Relaxed structures: CdHg7S4Se4

In CdHg7S4Se4, one Hg atom in 14 (site 4 of 7) was replaced by Cu or Ag. All runs used one cell of 32 atoms, in which the atoms and the lattice relaxed.

CdHg7S4Se4 (Pm), relaxed in r2SCAN (our DFT code):
{"group": "Pm", "cell": {"a": 7.413, "b": 4.277, "c": 14.181, "beta": 99.96}, "sites": [["Cd", "1a", 0.4483, 0, 0.3161], ["Hg", "1a", 0.1964, 0, 0.5648], ["Hg", "1a", 0.6955, 0, 0.0658], ["Hg", "1a", 0.9466, 0, 0.8157], ["Hg", "1b", 0.1789, 0.5, 0.0599], ["Hg", "1b", 0.4283, 0.5, 0.8093], ["Hg", "1b", 0.6783, 0.5, 0.5589], ["Hg", "1b", 0.9284, 0.5, 0.3095], ["S", "1b", 0.1252, 0.5, 0.8755], ["S", "1b", 0.3748, 0.5, 0.6249], ["S", "1b", 0.6228, 0.5, 0.3739], ["S", "1b", 0.8746, 0.5, 0.1249], ["Se", "1a", 0.1268, 0, 0.3742], ["Se", "1a", 0.3751, 0, 0.1265], ["Se", "1a", 0.6249, 0, 0.8752], ["Se", "1a", 0.8751, 0, 0.6249]]}

CdHg7S4Se4 (Pm), relaxed in PBEsol (our DFT code):
{"group": "Pm", "cell": {"a": 7.353, "b": 4.239, "c": 14.055, "beta": 99.92}, "sites": [["Cd", "1b", 0.4483, 0.5, 0.3161], ["Hg", "1a", 0.1785, 0, 0.0599], ["Hg", "1a", 0.428, 0, 0.8093], ["Hg", "1a", 0.6778, 0, 0.5588], ["Hg", "1a", 0.9281, 0, 0.3093], ["Hg", "1b", 0.1968, 0.5, 0.5649], ["Hg", "1b", 0.6959, 0.5, 0.0659], ["Hg", "1b", 0.947, 0.5, 0.8157], ["S", "1a", 0.1252, 0, 0.8755], ["S", "1a", 0.3748, 0, 0.6249], ["S", "1a", 0.6232, 0, 0.374], ["S", "1a", 0.8746, 0, 0.1248], ["Se", "1b", 0.1267, 0.5, 0.3742], ["Se", "1b", 0.3751, 0.5, 0.1264], ["Se", "1b", 0.625, 0.5, 0.8752], ["Se", "1b", 0.8751, 0.5, 0.6248]]}

CdHg7S4Se4 (Pm), relaxed in optPBE-vdW (VASP):
{"group": "Pm", "cell": {"a": 7.547, "b": 4.351, "c": 14.431, "beta": 99.92}, "sites": [["Cd", "1a", 0.4487, 0, 0.3163], ["Hg", "1a", 0.196, 0, 0.5646], ["Hg", "1a", 0.6949, 0, 0.0659], ["Hg", "1a", 0.9463, 0, 0.8158], ["Hg", "1b", 0.1793, 0.5, 0.0601], ["Hg", "1b", 0.4284, 0.5, 0.8092], ["Hg", "1b", 0.6784, 0.5, 0.5587], ["Hg", "1b", 0.9287, 0.5, 0.3095], ["S", "1b", 0.1253, 0.5, 0.8756], ["S", "1b", 0.3748, 0.5, 0.6247], ["S", "1b", 0.622, 0.5, 0.3734], ["S", "1b", 0.8746, 0.5, 0.1248], ["Se", "1a", 0.1276, 0, 0.374], ["Se", "1a", 0.3752, 0, 0.1272], ["Se", "1a", 0.6247, 0, 0.8753], ["Se", "1a", 0.875, 0, 0.6249]]}

CdHg7S4Se4 (Pm), relaxed in r2SCAN+D3(BJ) (our DFT code):
{"group": "Pm", "cell": {"a": 7.374, "b": 4.253, "c": 14.104, "beta": 99.95}, "sites": [["Cd", "1a", 0.4484, 0, 0.3162], ["Hg", "1a", 0.1963, 0, 0.5648], ["Hg", "1a", 0.6955, 0, 0.0658], ["Hg", "1a", 0.9468, 0, 0.8158], ["Hg", "1b", 0.1788, 0.5, 0.0599], ["Hg", "1b", 0.4282, 0.5, 0.8092], ["Hg", "1b", 0.6782, 0.5, 0.5589], ["Hg", "1b", 0.9283, 0.5, 0.3094], ["S", "1b", 0.1253, 0.5, 0.8755], ["S", "1b", 0.3748, 0.5, 0.6248], ["S", "1b", 0.6229, 0.5, 0.3739], ["S", "1b", 0.8746, 0.5, 0.1249], ["Se", "1a", 0.1269, 0, 0.3742], ["Se", "1a", 0.3751, 0, 0.1266], ["Se", "1a", 0.6249, 0, 0.8752], ["Se", "1a", 0.875, 0, 0.6249]]}

CdHg7S4Se4 (Pm), relaxed in HSE06 (our DFT code):
{"group": "Pm", "cell": {"a": 7.396, "b": 4.279, "c": 14.17, "beta": 100.12}, "sites": [["Cd", "1b", 0.4485, 0.5, 0.3161], ["Hg", "1a", 0.1789, 0, 0.06], ["Hg", "1a", 0.4288, 0, 0.8095], ["Hg", "1a", 0.6791, 0, 0.5595], ["Hg", "1a", 0.9293, 0, 0.3097], ["Hg", "1b", 0.1958, 0.5, 0.5648], ["Hg", "1b", 0.6945, 0.5, 0.0655], ["Hg", "1b", 0.9463, 0.5, 0.8157], ["S", "1a", 0.125, 0, 0.8752], ["S", "1a", 0.3747, 0, 0.6247], ["S", "1a", 0.624, 0, 0.3743], ["S", "1a", 0.8742, 0, 0.1248], ["Se", "1b", 0.1266, 0.5, 0.3742], ["Se", "1b", 0.3745, 0.5, 0.1261], ["Se", "1b", 0.6247, 0.5, 0.875], ["Se", "1b", 0.875, 0.5, 0.6249]]}

CdHg7S4Se4 (Pm), relaxed in WC (SIESTA):
{"group": "Pm", "cell": {"a": 7.309, "b": 4.233, "c": 14.006, "beta": 100.14}, "sites": [["Cd", "1a", 0.4488, 0, 0.3167], ["Hg", "1a", 0.1995, 0, 0.5654], ["Hg", "1a", 0.6955, 0, 0.0663], ["Hg", "1a", 0.9478, 0, 0.8156], ["Hg", "1b", 0.1775, 0.5, 0.0605], ["Hg", "1b", 0.4269, 0.5, 0.8097], ["Hg", "1b", 0.677, 0.5, 0.5586], ["Hg", "1b", 0.9289, 0.5, 0.3076], ["S", "1b", 0.1246, 0.5, 0.8757], ["S", "1b", 0.3753, 0.5, 0.6253], ["S", "1b", 0.6251, 0.5, 0.3741], ["S", "1b", 0.8731, 0.5, 0.124], ["Se", "1a", 0.1256, 0, 0.3745], ["Se", "1a", 0.374, 0, 0.1261], ["Se", "1a", 0.6248, 0, 0.875], ["Se", "1a", 0.8757, 0, 0.6246]]}

Cu substituting for Hg (site 4 of 7) in CdHg7S4Se4 (Pm), 1 in 14, relaxed in r2SCAN (our DFT code):
32
Lattice="0 -8.4442 0 7.3598 -4.2221 0.0417 -2.3922 4.2221 13.8669" pbc="T T T"
Se 2.47 -8.439 1.692
S 6.149 -6.333 1.733
Se 2.47 -4.227 1.692
S 6.134 -10.555 1.754
Hg -0.035 -4.227 2.562
Hg -0.035 0.005 2.562
Hg 3.757 -6.333 2.712
Hg 3.731 -2.111 2.685
Se 0.012 -4.223 5.21
S 3.725 -2.111 5.233
Se 0.012 0.001 5.21
S 3.679 -6.333 5.282
Hg 1.331 -2.111 6.14
Hg 4.869 -8.433 6.184
Hg 4.869 -4.233 6.184
Hg 1.256 -6.333 6.256
S 1.254 -2.111 8.698
Se 5.019 -8.636 8.813
S 1.114 -6.333 8.799
Se 5.019 -4.031 8.813
Cd 2.433 -4.241 9.479
Hg -1.236 -2.111 9.493
Cd 2.433 0.019 9.479
Cu -1.065 2.111 9.596
S -1.162 2.111 11.879
Se 2.521 -4.216 12.126
S -1.161 -2.111 12.1
Se 2.521 -0.006 12.126
Hg -0.024 -4.278 12.89
Hg -0.024 0.056 12.89
Hg 3.88 -2.111 13.03
Hg 3.814 -6.333 13.06

Cu substituting for Hg (site 4 of 7) in CdHg7S4Se4 (Pm), 1 in 14, relaxed in PBEsol (our DFT code):
32
Lattice="0 -8.3682 0 7.3005 -4.1841 0.0445 -2.367 4.1841 13.7365" pbc="T T T"
S 6.09 -10.46 1.74
Se 2.45 -8.365 1.68
S 6.099 -6.276 1.715
Se 2.45 -4.187 1.68
Hg -0.037 -4.184 2.54
Hg -0.037 0 2.54
Hg 3.729 -6.276 2.684
Hg 3.714 -2.092 2.661
S 3.659 -6.276 5.232
Se 0.012 -4.187 5.165
S 3.691 -2.092 5.187
Se 0.012 0.003 5.165
Hg 4.828 -8.363 6.133
Hg 4.828 -4.189 6.133
Hg 1.318 -2.092 6.087
Hg 1.269 -6.276 6.191
S 1.247 -2.092 8.62
Se 4.986 -8.562 8.74
S 1.101 -6.276 8.713
Se 4.986 -3.99 8.74
Cd 2.42 -4.209 9.385
Hg -1.213 -2.092 9.407
Cd 2.42 0.025 9.385
Cu -1.046 2.092 9.506
S -1.147 2.092 11.764
Se 2.501 -4.177 12.014
S -1.151 -2.092 11.989
Se 2.501 -0.007 12.014
Hg -0.025 -4.239 12.77
Hg -0.025 0.054 12.77
Hg 3.784 -6.276 12.937
Hg 3.855 -2.092 12.902

Cu substituting for Hg (site 4 of 7) in CdHg7S4Se4 (Pm), 1 in 14, relaxed in optPBE-vdW (VASP):
32
Lattice="0 -8.5912 0 7.4939 -4.2956 0.048 -2.4253 4.2956 14.1153" pbc="T T T"
Se 2.519 -8.583 1.721
Se 2.519 -4.303 1.721
S 6.237 -10.739 1.789
S 6.267 -6.443 1.769
Hg -0.032 -4.309 2.605
Hg -0.032 0.013 2.605
Hg 3.786 -2.148 2.747
Hg 3.833 -6.443 2.767
Se 0.022 -4.287 5.303
S 3.81 -2.148 5.336
Se 0.022 -0.009 5.303
S 3.744 -6.443 5.382
Hg 4.971 -8.569 6.304
Hg 4.971 -4.318 6.304
Hg 1.38 -2.148 6.265
Hg 1.267 -6.443 6.368
S 1.283 -2.148 8.866
Se 5.115 -8.798 8.981
S 1.15 -6.443 8.963
Se 5.115 -4.088 8.981
Cd 2.486 -4.312 9.646
Cd 2.486 0.016 9.646
Hg -1.271 -2.148 9.659
Cu -1.054 2.148 9.774
S -1.183 2.148 12.085
Se 2.573 -4.292 12.336
S -1.175 -2.148 12.317
Se 2.573 -0.004 12.336
Hg -0.018 -4.356 13.119
Hg -0.018 0.06 13.119
Hg 3.892 -6.443 13.296
Hg 3.942 -2.148 13.269

Cu substituting for Hg (site 4 of 7) in CdHg7S4Se4 (Pm), 1 in 14, relaxed in r2SCAN+D3(BJ) (our DFT code):
32
Lattice="0 -8.3939 0 7.3183 -4.197 0.0421 -2.3776 4.197 13.7951" pbc="T T T"
S 6.096 -10.492 1.741
Se 2.459 -8.386 1.68
S 6.118 -6.295 1.727
Se 2.459 -4.205 1.68
Hg -0.032 -4.207 2.549
Hg -0.032 0.01 2.549
Hg 3.742 -6.295 2.702
Hg 3.708 -2.098 2.673
Se 0.01 -4.197 5.183
S 3.705 -2.098 5.206
Se 0.01 0 5.183
S 3.653 -6.295 5.255
Hg 1.326 -2.098 6.112
Hg 4.838 -8.379 6.157
Hg 1.244 -6.295 6.229
Hg 4.838 -4.212 6.157
S 1.242 -2.098 8.655
Se 4.991 -8.59 8.77
S 1.11 -6.295 8.756
Se 4.991 -4.001 8.77
Cd 2.421 -4.215 9.428
Hg -1.238 -2.098 9.438
Cd 2.421 0.018 9.428
Cu -1.055 2.098 9.545
S -1.154 2.098 11.816
S -1.15 -2.098 12.032
Se 2.51 -4.187 12.062
Se 2.51 -0.01 12.062
Hg -0.022 -4.254 12.821
Hg -0.022 0.057 12.821
Hg 3.796 -6.295 12.987
Hg 3.865 -2.098 12.971

Cu substituting for Hg (site 4 of 7) in CdHg7S4Se4 (Pm), 1 in 14, relaxed in HSE06 (our DFT code):
32
Lattice="0 -8.4512 0 7.3621 -4.2256 0.0227 -2.4285 4.2256 13.8375" pbc="T T T"
S 6.134 -10.564 1.74
Se 2.462 -8.447 1.696
S 6.144 -6.338 1.718
Se 2.462 -4.229 1.696
Hg -0.04 -4.226 2.56
Hg -0.04 0 2.56
Hg 3.753 -6.338 2.679
Hg 3.734 -2.113 2.661
S 3.674 -6.338 5.248
Se -0.005 -4.23 5.201
S 3.697 -2.113 5.213
Se -0.005 0.004 5.201
Hg 1.296 -2.113 6.125
Hg 4.85 -8.445 6.151
Hg 1.251 -6.338 6.226
Hg 4.85 -4.232 6.151
S 1.135 -6.338 8.75
S 1.225 -2.113 8.673
Se 4.991 -8.627 8.766
Se 4.991 -4.05 8.766
Cd 2.421 -4.245 9.441
Cd 2.421 0.019 9.441
Hg -1.268 -2.113 9.458
Cu -1.071 2.113 9.577
S -1.195 2.113 11.908
Se 2.484 -4.219 12.098
S -1.204 -2.113 12.076
Se 2.484 -0.007 12.098
Hg -0.051 -4.271 12.861
Hg -0.051 0.045 12.861
Hg 3.775 -6.338 13.009
Hg 3.845 -2.113 12.972

Cu substituting for Hg (site 4 of 7) in CdHg7S4Se4 (Pm), 1 in 14, relaxed in WC (SIESTA):
32
Lattice="0 -8.3676 0 7.2857 -4.1838 0.0358 -2.3779 4.1838 13.6339" pbc="T T T"
S 6.073 -10.46 1.742
Se 2.429 -8.361 1.666
S 6.078 -6.276 1.682
Se 2.429 -4.19 1.666
Hg -0.057 -4.173 2.518
Hg -0.057 -0.011 2.518
Hg 3.72 -6.276 2.644
Hg 3.695 -2.092 2.609
Se -0.019 -4.179 5.136
S 3.646 -2.092 5.137
Se -0.019 -0.005 5.136
S 3.626 -6.276 5.191
Hg 4.769 -8.375 6.061
Hg 1.238 -6.276 6.124
Hg 4.769 -4.176 6.061
Hg 1.293 -2.092 6.053
S 1.116 -6.276 8.646
S 1.227 -2.092 8.569
Se 4.983 -8.546 8.665
Se 4.983 -4.005 8.665
Cd 2.421 -4.204 9.29
Cd 2.421 0.02 9.29
Hg -1.216 -2.092 9.385
Cu -1.022 2.092 9.459
S -1.142 2.092 11.72
Se 2.508 -4.193 11.921
S -1.146 -2.092 11.928
Se 2.508 0.009 11.921
Hg -0.006 -4.229 12.649
Hg -0.006 0.046 12.649
Hg 3.831 -2.092 12.757
Hg 3.789 -6.276 12.853

Ag substituting for Hg (site 4 of 7) in CdHg7S4Se4 (Pm), 1 in 14, relaxed in r2SCAN (our DFT code):
32
Lattice="0 -8.4569 0 7.4184 -4.2285 0.0321 -2.4298 4.2285 13.9761" pbc="T T T"
S 6.178 -10.571 1.736
Se 2.476 -8.454 1.742
Se 2.476 -4.232 1.742
S 6.189 -6.343 1.773
Hg -0.047 -4.244 2.594
Hg -0.047 0.016 2.594
Hg 3.79 -6.343 2.689
Hg 3.785 -2.114 2.695
Se 0 -4.239 5.247
Se 0 0.011 5.247
S 3.722 -6.343 5.254
S 3.728 -2.114 5.257
Hg 4.889 -8.443 6.176
Hg 1.322 -6.343 6.238
Hg 4.889 -4.243 6.176
Hg 1.316 -2.114 6.174
Se 4.986 -8.536 8.8
S 1.286 -6.343 8.766
Se 4.986 -4.15 8.8
S 1.254 -2.114 8.753
Cd 2.447 -4.234 9.555
Hg -1.209 -2.114 9.6
Cd 2.447 0.006 9.555
Ag -1.063 2.114 9.681
Se 2.498 -4.212 12.217
S -1.196 -2.114 12.205
Se 2.498 -0.017 12.217
S -1.214 2.114 12.195
Hg -0.034 -4.26 13.049
Hg -0.034 0.032 13.049
Hg 3.807 -6.343 13.118
Hg 3.845 -2.114 13.179

Ag substituting for Hg (site 4 of 7) in CdHg7S4Se4 (Pm), 1 in 14, relaxed in PBEsol (our DFT code):
32
Lattice="0 -8.3839 0 7.3529 -4.1919 0.0354 -2.4016 4.1919 13.8402" pbc="T T T"
S 6.126 -10.48 1.727
Se 2.455 -8.38 1.725
Se 2.455 -4.196 1.725
S 6.133 -6.288 1.752
Hg -0.049 -4.201 2.567
Hg -0.049 0.009 2.567
Hg 3.757 -6.288 2.672
Hg 3.753 -2.096 2.669
S 3.696 -6.288 5.212
Se 0.004 -4.201 5.198
S 3.697 -2.096 5.209
Se 0.004 0.009 5.198
Hg 4.85 -8.375 6.12
Hg 4.85 -4.201 6.12
Hg 1.311 -2.096 6.124
Hg 1.319 -6.288 6.173
Se 4.953 -8.475 8.725
S 1.258 -6.288 8.685
Se 4.953 -4.101 8.725
S 1.245 -2.096 8.673
Cd 2.432 -4.203 9.458
Hg -1.195 -2.096 9.507
Cd 2.432 0.011 9.458
Ag -1.045 2.096 9.595
Se 2.482 -4.179 12.098
S -1.183 -2.096 12.087
Se 2.482 -0.013 12.098
S -1.194 2.096 12.062
Hg -0.031 -4.219 12.919
Hg -0.031 0.028 12.919
Hg 3.78 -6.288 13.004
Hg 3.817 -2.096 13.042

Ag substituting for Hg (site 4 of 7) in CdHg7S4Se4 (Pm), 1 in 14, relaxed in optPBE-vdW (VASP):
32
Lattice="0 -8.5974 0 7.5575 -4.2987 0.0383 -2.4649 4.2987 14.2176" pbc="T T T"
S 6.288 -10.747 1.757
Se 2.523 -8.598 1.774
S 6.315 -6.448 1.813
Se 2.523 -4.299 1.774
Hg -0.045 -4.329 2.642
Hg -0.045 0.03 2.642
Hg 3.867 -6.448 2.727
Hg 3.861 -2.149 2.755
S 3.788 -6.448 5.346
Se 0.002 -4.31 5.343
Se 0.002 0.011 5.343
S 3.807 -2.149 5.359
Hg 4.987 -8.573 6.295
Hg 4.987 -4.323 6.295
Hg 1.352 -2.149 6.281
Hg 1.347 -6.448 6.357
S 1.317 -6.448 8.935
S 1.286 -2.149 8.909
Se 5.085 -8.692 8.967
Se 5.085 -4.204 8.967
Cd 2.501 -4.3 9.719
Cd 2.501 0.001 9.719
Hg -1.231 -2.149 9.769
Ag -1.059 2.149 9.844
Se 2.55 -4.277 12.422
S -1.206 -2.149 12.419
Se 2.55 -0.022 12.422
S -1.235 2.149 12.383
Hg 3.886 -6.448 13.324
Hg -0.027 -4.341 13.277
Hg -0.027 0.042 13.277
Hg 3.926 -2.149 13.419

Ag substituting for Hg (site 4 of 7) in CdHg7S4Se4 (Pm), 1 in 14, relaxed in r2SCAN+D3(BJ) (our DFT code):
32
Lattice="0 -8.4073 0 7.376 -4.2036 0.0316 -2.4166 4.2036 13.8995" pbc="T T T"
S 6.141 -10.509 1.719
Se 2.462 -8.403 1.732
Se 2.462 -4.207 1.732
S 6.156 -6.305 1.765
Hg -0.047 -4.223 2.582
Hg -0.047 0.019 2.582
Hg 3.771 -6.305 2.675
Hg 3.764 -2.102 2.68
S 3.697 -6.305 5.225
Se -0.006 -4.214 5.219
S 3.707 -2.102 5.227
Se -0.006 0.01 5.219
Hg 4.855 -8.391 6.149
Hg 4.855 -4.22 6.149
Hg 1.31 -2.102 6.14
Hg 1.308 -6.305 6.202
S 1.288 -6.305 8.717
S 1.239 -2.102 8.703
Se 4.961 -8.498 8.756
Se 4.961 -4.113 8.756
Cd 2.435 -4.203 9.501
Hg -1.215 -2.102 9.54
Cd 2.435 0 9.501
Ag -1.034 2.102 9.635
Se 2.482 -4.186 12.148
S -1.188 -2.102 12.133
Se 2.482 -0.018 12.148
S -1.21 2.102 12.129
Hg 3.787 -6.305 13.039
Hg -0.036 -4.234 12.976
Hg -0.036 0.031 12.976
Hg 3.821 -2.102 13.111

Ag substituting for Hg (site 4 of 7) in CdHg7S4Se4 (Pm), 1 in 14, relaxed in HSE06 (our DFT code):
32
Lattice="0 -8.4892 0 7.4002 -4.2446 0.0165 -2.4532 4.2446 13.9313" pbc="T T T"
S 6.161 -10.611 1.732
Se 2.468 -8.483 1.739
Se 2.468 -4.251 1.739
S 6.169 -6.367 1.757
Hg -0.053 -4.254 2.582
Hg -0.053 0.009 2.582
Hg 3.77 -6.367 2.672
Hg 3.757 -2.122 2.669
S 3.703 -6.367 5.231
Se -0.009 -4.253 5.23
S 3.703 -2.122 5.234
Se -0.009 0.009 5.23
Hg 4.861 -8.477 6.136
Hg 4.861 -4.256 6.136
Hg 1.292 -6.367 6.207
Hg 1.286 -2.122 6.154
Se 4.956 -8.565 8.75
S 1.282 -6.367 8.722
Se 4.956 -4.169 8.75
S 1.228 -2.122 8.721
Cd 2.427 -4.252 9.508
Hg -1.245 -2.122 9.546
Cd 2.427 0.007 9.508
Ag -1.07 2.122 9.66
Se 2.472 -4.232 12.177
S -1.221 -2.122 12.164
Se 2.472 -0.013 12.177
S -1.229 2.122 12.193
Hg -0.054 -4.266 12.999
Hg -0.054 0.022 12.999
Hg 3.77 -6.367 13.069
Hg 3.806 -2.122 13.109

Ag substituting for Hg (site 4 of 7) in CdHg7S4Se4 (Pm), 1 in 14, relaxed in WC (SIESTA):
32
Lattice="0 -8.3842 0 7.3201 -4.1921 0.0034 -2.4508 4.1921 13.7694" pbc="T T T"
S 6.087 -10.48 1.705
Se 2.432 -8.377 1.698
S 6.084 -6.288 1.71
Se 2.432 -4.199 1.698
Hg -0.063 -4.193 2.536
Hg -0.063 0.001 2.536
Hg 3.726 -6.288 2.645
Hg 3.719 -2.096 2.623
S 3.651 -6.288 5.176
Se -0.02 -4.197 5.162
S 3.645 -2.096 5.155
Se -0.02 0.005 5.162
Hg 4.798 -8.389 6.04
Hg 4.798 -4.187 6.04
Hg 1.28 -6.288 6.128
Hg 1.282 -2.096 6.089
Se 4.912 -8.459 8.645
S 1.221 -6.288 8.635
Se 4.912 -4.118 8.645
S 1.197 -2.096 8.621
Cd 2.398 -4.197 9.377
Cd 2.398 0.005 9.377
Hg -1.212 -2.096 9.51
Ag -1.061 2.096 9.595
Se 2.418 -4.194 12.017
S -1.233 -2.096 12.049
Se 2.418 0.002 12.017
S -1.262 2.096 12.049
Hg -0.078 -4.218 12.817
Hg -0.078 0.026 12.817
Hg 3.715 -6.288 12.929
Hg 3.706 -2.096 12.93
